Relaxed structures: K2AgVS4

One point defect at a time was put into K2AgVS4: K-on-Ag antisite; V-on-Ag antisite; S interstitial. The perfect cell has 32 atoms. Its lattice was held, and the atoms relaxed.

K2AgVS4 (C2/c), relaxed in HSE06:
{"group": "C2/c", "cell": {"a": 13.173, "b": 5.842, "c": 13.038, "beta": 120.34}, "sites": [["Ag", "4e", 0, 0.125, 0.25], ["K", "8f", 0.1807, 0.3752, 0.1114], ["S", "8f", 0.042, 0.1756, 0.6373], ["S", "8f", 0.1547, 0.4256, 0.3626], ["V", "4e", 0, 0.375, 0.75]]}

K2AgVS4 (started in C2/c), relaxed in PBEsol (doubtful: it relaxed to a cell whose proportions differ from the given one's by over 8%):
{"group": "Fddd", "origin": 2, "cell": {"a": 5.686, "b": 12.841, "c": 22.065}, "sites": [["Ag", "8b", 0.125, 0.125, 0.625], ["K", "16g", 0.125, 0.125, 0.3061], ["S", "32h", 0.0816, 0.2736, 0.4328], ["V", "8a", 0.125, 0.125, 0.125]]}

K2AgVS4 (started in C2/c), relaxed in r2SCAN:
{"group": "P-1", "cell": {"a": 5.797, "b": 7.128, "c": 11.518, "alpha": 84.13, "beta": 75.42, "gamma": 66.01}, "sites": [["Ag", "2i", 0.125, 0.75, 0.75], ["K", "2i", 0.1937, 0.25, 0.6126], ["K", "2i", 0.4436, 0.7501, 0.1126], ["S", "2i", 0.1293, 0.4503, 0.1355], ["S", "2i", 0.2151, 0.0497, 0.3645], ["S", "2i", 0.2648, 0.9503, 0.8645], ["S", "2i", 0.4204, 0.4504, 0.3645], ["V", "2i", 0.375, 0.25, 0.25]]}

A neutral K-on-Ag antisite in K2AgVS4 (C2/c), 32-atom cell, relaxed in HSE06:
32
Lattice="-2.9208 -6.5865 0 -8.7623 6.5865 0 2.9208 0 -11.2515" pbc="T T T"
V -2.935 0.043 -11.172
Ag 0.01 0.067 -10.933
S -4.581 5.234 -10.065
S -4.274 1.301 -10.045
S -0.971 -5.271 -9.907
S -1.861 -1.221 -9.789
K -4.779 -3.187 -9.638
K -6.91 3.154 -9.559
K -1.473 -3.3 -7.423
K -3.463 0.119 -7.186
S 0.896 -1.726 -6.984
K -8.226 -0.094 -7.05
S -0.895 1.719 -6.872
S -5.744 -2.003 -6.699
S -5.911 2.005 -6.656
V -7.166 3.418 -5.583
V -4.521 -3.369 -5.541
Ag -4.38 3.361 -5.106
S -2.976 -2.189 -4.718
S -8.732 2.295 -4.745
K -0.217 -0.156 -4.199
S -2.597 2.134 -3.951
S -6.212 4.57 -4.022
K -5.505 0.048 -3.928
K -7.665 3.055 -1.71
K -4.118 -3.157 -1.438
S -10.571 1.144 -1.414
S -6.837 -1.275 -1.301
S -1.301 -1.337 -1.102
S -4.623 1.376 -1.048
Ag -8.76 -0.113 -0.241
V -8.739 6.529 0.001

A neutral K-on-Ag antisite in K2AgVS4 (C2/c), 32-atom cell, relaxed in PBEsol (doubtful: it relaxed to a cell whose proportions differ from the given one's by over 8%):
32
Lattice="-2.8431 -6.4203 0 -8.5294 6.4203 0 2.8431 0 -11.0324" pbc="T T T"
V -2.858 0.022 -10.952
Ag 0.006 0.059 -10.793
S -4.165 1.311 -9.802
S -4.439 5.08 -9.819
S -1.023 -5.095 -9.699
S -1.738 -1.219 -9.572
K -4.549 -3.161 -9.465
K -6.813 3.124 -9.433
K -1.433 -3.217 -7.241
K -3.378 0.087 -6.996
S 0.821 -1.56 -6.875
K -7.999 -0.059 -6.922
S -0.804 1.54 -6.735
S -5.585 -2.002 -6.633
S -5.761 1.989 -6.598
V -6.968 3.424 -5.482
V -4.393 -3.372 -5.427
Ag -4.263 3.245 -5.036
S -8.508 2.306 -4.565
S -2.876 -2.182 -4.546
K -0.214 -0.179 -4.059
S -5.937 4.606 -3.965
K -5.537 0.006 -3.878
S -2.606 1.953 -3.863
K -7.321 3.066 -1.634
K -4.041 -3.089 -1.447
S -10.235 1.178 -1.399
S -6.733 -1.335 -1.252
S -1.284 -1.331 -1.14
S -4.488 1.341 -1.114
Ag -8.525 -0.076 -0.175
V -8.51 6.381 0

A neutral K-on-Ag antisite in K2AgVS4 (C2/c), 32-atom cell, relaxed in r2SCAN:
32
Lattice="-2.8985 -6.5122 0 -8.6956 6.5122 0 2.8985 0 -11.1468" pbc="T T T"
V -2.916 0.021 -11.061
Ag 0.008 0.07 -10.837
S -4.533 5.162 -9.956
S -4.254 1.293 -9.924
S -0.991 -5.178 -9.801
S -1.813 -1.232 -9.669
K -4.69 -3.173 -9.559
K -6.904 3.135 -9.525
K -1.456 -3.269 -7.32
K -3.443 0.094 -7.073
S 0.87 -1.641 -6.953
K -8.154 -0.065 -6.996
S -0.862 1.631 -6.829
S -5.709 -2.007 -6.665
S -5.855 2.014 -6.632
V -4.489 -3.383 -5.49
V -7.097 3.44 -5.541
Ag -4.345 3.312 -5.03
S -2.959 -2.185 -4.626
S -8.644 2.301 -4.647
K -0.23 -0.183 -4.134
S -6.11 4.631 -3.999
K -5.588 0.034 -3.914
S -2.613 2.017 -3.912
K -7.52 3.077 -1.655
K -4.094 -3.118 -1.45
S -10.464 1.172 -1.422
S -6.815 -1.332 -1.278
S -1.306 -1.329 -1.125
S -4.587 1.355 -1.078
Ag -8.692 -0.106 -0.246
V -8.672 6.47 -0.006

A neutral V-on-Ag antisite in K2AgVS4 (C2/c), 32-atom cell, relaxed in HSE06:
32
Lattice="-2.9208 -6.5865 0 -8.7623 6.5865 0 2.9208 0 -11.2515" pbc="T T T"
Ag -5.839 -0.021 -11.197
V -5.844 6.581 -11.215
S -1.193 -5.293 -9.978
S -1.74 -1.296 -10.035
S -4.056 1.302 -9.997
S -4.691 5.287 -9.938
K -4.324 -3.293 -9.7
K -7.367 3.299 -9.666
K -8.868 -0.047 -7.191
K -2.817 0.046 -7.224
S -5.425 -1.98 -6.879
S -6.259 1.976 -6.869
S -2.836 -4.528 -6.836
S -0.079 -2.053 -6.833
Ag -4.38 3.29 -5.658
V -4.251 -3.286 -5.629
V -1.46 -3.29 -5.616
V -7.43 3.287 -5.622
S -2.845 -2.055 -4.403
S -2.529 1.998 -4.395
S -8.843 2.062 -4.396
S -6.227 4.584 -4.386
K -5.862 -0.008 -4.108
K 0.009 0.005 -3.976
K -4.331 -3.272 -1.588
K -7.345 3.273 -1.554
S -7.023 -1.29 -1.282
S -4.687 1.294 -1.32
S -1.15 -1.31 -1.238
S -10.509 1.297 -1.207
Ag -2.923 0.023 -0.052
V -5.839 0.003 -0.034

A neutral V-on-Ag antisite in K2AgVS4 (C2/c), 32-atom cell, relaxed in PBEsol (doubtful: it relaxed to a cell whose proportions differ from the given one's by over 8%):
32
Lattice="-2.8431 -6.4203 0 -8.5294 6.4203 0 2.8431 0 -11.0324" pbc="T T T"
Ag -5.685 -0.019 -11.003
V -5.688 6.415 -11.011
S -1.187 -5.118 -9.753
S -1.66 -1.296 -9.785
S -4.007 1.307 -9.766
S -4.52 5.106 -9.737
K -4.224 -3.212 -9.517
K -7.151 3.215 -9.493
K -8.612 -0.059 -7.054
K -2.759 0.057 -7.074
S -5.37 -1.889 -6.78
S -6.004 1.885 -6.773
S -2.802 -4.448 -6.728
S -0.038 -1.972 -6.725
V -4.205 -3.199 -5.519
V -1.422 -3.209 -5.511
V -7.168 3.197 -5.513
Ag -4.265 3.21 -5.543
S -2.803 -1.962 -4.301
S -2.542 1.913 -4.267
S -8.574 1.963 -4.296
S -5.986 4.502 -4.26
K -5.683 -0.005 -4.009
K 0.004 0.001 -3.923
K -4.222 -3.186 -1.538
K -7.153 3.188 -1.517
S -6.865 -1.298 -1.284
S -1.172 -1.309 -1.257
S -4.519 1.312 -1.3
S -10.192 1.301 -1.238
V -5.685 0.007 -0.018
Ag -2.845 0.022 -0.027

A neutral V-on-Ag antisite in K2AgVS4 (C2/c), 32-atom cell, relaxed in r2SCAN:
32
Lattice="-2.8985 -6.5122 0 -8.6956 6.5122 0 2.8985 0 -11.1468" pbc="T T T"
Ag -5.794 -0.027 -11.096
V -5.798 6.505 -11.118
S -1.195 -5.209 -9.867
S -1.707 -1.297 -9.91
S -4.054 1.311 -9.879
S -4.636 5.194 -9.837
K -4.289 -3.265 -9.62
K -7.31 3.271 -9.589
K -8.794 -0.06 -7.116
K -2.799 0.058 -7.142
S -2.846 -4.5 -6.785
S -0.049 -2.01 -6.781
S -5.43 -1.934 -6.843
S -6.166 1.93 -6.836
V -1.45 -3.254 -5.564
V -4.261 -3.245 -5.577
V -7.333 3.244 -5.57
Ag -4.347 3.255 -5.611
S -2.85 -2.004 -4.352
S -8.749 2.007 -4.347
S -2.554 1.96 -4.324
S -6.138 4.546 -4.315
K -5.805 -0.005 -4.068
K 0.007 0.004 -3.961
K -4.293 -3.225 -1.558
K -7.301 3.225 -1.53
S -6.982 -1.299 -1.286
S -1.167 -1.314 -1.254
S -4.633 1.313 -1.316
S -10.407 1.302 -1.225
V -5.795 0.007 -0.025
Ag -2.9 0.029 -0.047

A neutral S interstitial in K2AgVS4 (C2/c), 32-atom cell, relaxed in HSE06:
33
Lattice="-2.9208 -6.5865 0 -8.7623 6.5865 0 2.9208 0 -11.2515" pbc="T T T"
Ag -0.028 -0.077 -11.19
S -4.196 1.347 -10.137
S -4.597 5.235 -10.094
S -1.121 -5.384 -10.047
S -1.879 -1.23 -9.932
K -6.985 3.055 -9.92
K -4.447 -3.301 -9.668
S -0.265 -3.208 -7.592
K -8.388 -0.022 -7.302
K -3.238 0.088 -7.24
S -5.672 -1.974 -6.854
S -5.979 2.066 -6.895
S -3.559 -4.724 -6.79
S 0.532 -1.476 -6.844
V -7.355 3.307 -5.809
V -4.546 -3.278 -5.56
Ag -1.744 -3.716 -5.383
Ag -4.48 3.468 -5.399
S -6.338 4.811 -4.521
S -3.24 -1.989 -4.411
S -8.394 2.051 -4.403
S -2.785 2.157 -4.158
K -0.463 -0.192 -4.018
K -5.822 0.051 -4.039
K -7.101 3.422 -1.741
K -4.286 -3.245 -1.493
S -10.641 1.115 -1.471
S -6.967 -1.318 -1.352
S -4.639 1.285 -1.258
S -1.259 -1.495 -1.205
Ag -8.784 -0.018 -0.226
V -8.791 6.461 -0.076
V -5.882 0.019 -0.049

A neutral S interstitial in K2AgVS4 (C2/c), 32-atom cell, relaxed in PBEsol (doubtful: it relaxed to a cell whose proportions differ from the given one's by over 8%):
33
Lattice="-2.8431 -6.4203 0 -8.5294 6.4203 0 2.8431 0 -11.0324" pbc="T T T"
Ag -0.011 -0.064 -10.978
S -4.095 1.329 -9.883
S -4.43 5.061 -9.867
S -1.12 -5.203 -9.793
S -1.763 -1.265 -9.733
K -6.841 3.018 -9.731
K -4.313 -3.226 -9.488
S -0.342 -3.127 -7.476
K -8.175 -0.019 -7.154
K -3.099 0.029 -7.076
S 0.468 -1.367 -6.76
S -5.803 2 -6.815
S -3.416 -4.651 -6.677
S -5.555 -1.896 -6.749
V -7.197 3.225 -5.711
V -4.433 -3.212 -5.445
Ag -1.682 -3.602 -5.276
Ag -4.385 3.378 -5.313
S -6.172 4.73 -4.407
S -3.129 -1.931 -4.26
S -8.196 1.917 -4.297
S -2.779 2.036 -4.062
K -5.639 0.06 -3.982
K -0.411 -0.142 -3.94
K -6.949 3.305 -1.692
K -4.211 -3.19 -1.451
S -6.814 -1.308 -1.374
S -10.29 1.163 -1.446
S -4.461 1.306 -1.254
S -1.243 -1.459 -1.229
Ag -8.535 -0.018 -0.194
V -5.707 0.013 -0.051
V -8.54 6.319 -0.065

A neutral S interstitial in K2AgVS4 (C2/c), 32-atom cell, relaxed in r2SCAN:
33
Lattice="-2.8985 -6.5122 0 -8.6956 6.5122 0 2.8985 0 -11.1468" pbc="T T T"
Ag -0.032 -0.094 -11.096
S -4.184 1.339 -10.013
S -4.544 5.165 -9.992
S -1.146 -5.302 -9.941
S -1.847 -1.261 -9.835
K -6.977 3.051 -9.813
K -4.418 -3.265 -9.596
S -0.328 -3.215 -7.503
K -8.321 0.004 -7.228
K -3.166 0.064 -7.15
S 0.519 -1.451 -6.875
S -5.636 -1.926 -6.81
S -5.89 2.059 -6.849
S -3.479 -4.681 -6.742
V -7.292 3.283 -5.758
V -4.506 -3.247 -5.511
Ag -4.438 3.463 -5.319
Ag -1.731 -3.699 -5.227
S -6.286 4.798 -4.452
S -3.211 -1.953 -4.324
S -8.31 1.983 -4.338
S -2.785 2.078 -4.125
K -0.44 -0.192 -4.014
K -5.737 0.076 -4.022
K -7.072 3.368 -1.695
K -4.293 -3.23 -1.467
S -10.547 1.145 -1.488
S -6.937 -1.315 -1.379
S -4.585 1.301 -1.254
S -1.263 -1.497 -1.232
Ag -8.722 -0.002 -0.243
V -0.032 -0.115 -0.087
V -5.84 0.013 -0.052
